Relaxed structures: MgAl2

One point defect at a time was put into MgAl2: Al-on-Mg antisite; Al vacancy. The perfect cell has 27 atoms. Its lattice was held, and the atoms relaxed.

MgAl2 (I4/mmm), relaxed in r2SCAN (VASP):
{"group": "I4/mmm", "cell": {"a": 2.946, "c": 12.316}, "sites": [["Al", "4e", 0, 0, 0.1729], ["Mg", "2b", 0, 0, 0.5]]}

MgAl2 (I4/mmm), relaxed in PBE (GPAW):
{"group": "I4/mmm", "cell": {"a": 3.001, "c": 12.299}, "sites": [["Al", "4e", 0, 0, 0.1725], ["Mg", "2b", 0, 0, 0.5]]}

MgAl2 (I4/mmm), relaxed in RPBE (VASP):
{"group": "I4/mmm", "cell": {"a": 3.022, "c": 12.389}, "sites": [["Al", "4e", 0, 0, 0.1729], ["Mg", "2b", 0, 0, 0.5]]}

A neutral Al-on-Mg antisite in MgAl2 (I4/mmm), 27-atom cell, relaxed in r2SCAN (VASP):
{"group": "I4/mmm", "cell": {"a": 8.839, "c": 12.316}, "sites": [["Al", "2b", 0, 0, 0.5], ["Al", "4e", 0, 0, 0.1738], ["Al", "16m", 0.1652, 0.1652, 0.3298], ["Al", "16n", 0, 0.3327, 0.1734], ["Mg", "8h", 0.1664, 0.1664, 0], ["Mg", "8j", 0, 0.3307, 0.5]]}

A neutral Al-on-Mg antisite in MgAl2 (I4/mmm), 27-atom cell, relaxed in PBE (GPAW):
{"group": "I4/mmm", "cell": {"a": 9.002, "c": 12.299}, "sites": [["Al", "2b", 0, 0, 0.5], ["Al", "4e", 0, 0, 0.1733], ["Al", "16m", 0.1651, 0.1651, 0.3301], ["Al", "16n", 0, 0.3325, 0.1734], ["Mg", "8h", 0.1667, 0.1667, 0], ["Mg", "8j", 0, 0.3309, 0.5]]}

A neutral Al-on-Mg antisite in MgAl2 (I4/mmm), 27-atom cell, relaxed in RPBE (VASP):
{"group": "I4/mmm", "cell": {"a": 9.065, "c": 12.389}, "sites": [["Al", "2b", 0, 0, 0.5], ["Al", "4e", 0, 0, 0.1736], ["Al", "16m", 0.165, 0.165, 0.3299], ["Al", "16n", 0, 0.3325, 0.1737], ["Mg", "8h", 0.1667, 0.1667, 0], ["Mg", "8j", 0, 0.3308, 0.5]]}

A neutral Al vacancy in MgAl2 (I4/mmm), 27-atom cell, relaxed in r2SCAN (VASP):
{"group": "I4mm", "cell": {"a": 8.839, "c": 12.316}, "sites": [["Al", "2a", 0, 0, 0.8331], ["Al", "8c", 0.1633, 0.1633, 0.3206], ["Al", "8c", 0.1645, 0.1645, 0.6736], ["Al", "8d", 0, 0.3284, 0.8285], ["Al", "8d", 0, 0.3395, 0.1746], ["Mg", "2a", 0, 0, 0.4962], ["Mg", "8c", 0.1676, 0.1676, 0.0037], ["Mg", "8d", 0, 0.3319, 0.4982]]}

A neutral Al vacancy in MgAl2 (I4/mmm), 27-atom cell, relaxed in PBE (GPAW):
{"group": "I4mm", "cell": {"a": 9.002, "c": 12.299}, "sites": [["Al", "2a", 0, 0, 0.8351], ["Al", "8c", 0.1624, 0.1624, 0.3195], ["Al", "8c", 0.1642, 0.1642, 0.6734], ["Al", "8d", 0, 0.3284, 0.829], ["Al", "8d", 0, 0.3404, 0.1742], ["Mg", "2a", 0, 0, 0.4955], ["Mg", "8c", 0.1674, 0.1674, 0.0054], ["Mg", "8d", 0, 0.3319, 0.4974]]}

A neutral Al vacancy in MgAl2 (I4/mmm), 27-atom cell, relaxed in RPBE (VASP):
{"group": "I4mm", "cell": {"a": 9.065, "c": 12.389}, "sites": [["Al", "2a", 0, 0, 0.8349], ["Al", "8c", 0.1624, 0.1624, 0.3191], ["Al", "8c", 0.1641, 0.1641, 0.6737], ["Al", "8d", 0, 0.3282, 0.8287], ["Al", "8d", 0, 0.3407, 0.1746], ["Mg", "2a", 0, 0, 0.4953], ["Mg", "8c", 0.1675, 0.1675, 0.0055], ["Mg", "8d", 0, 0.332, 0.4973]]}
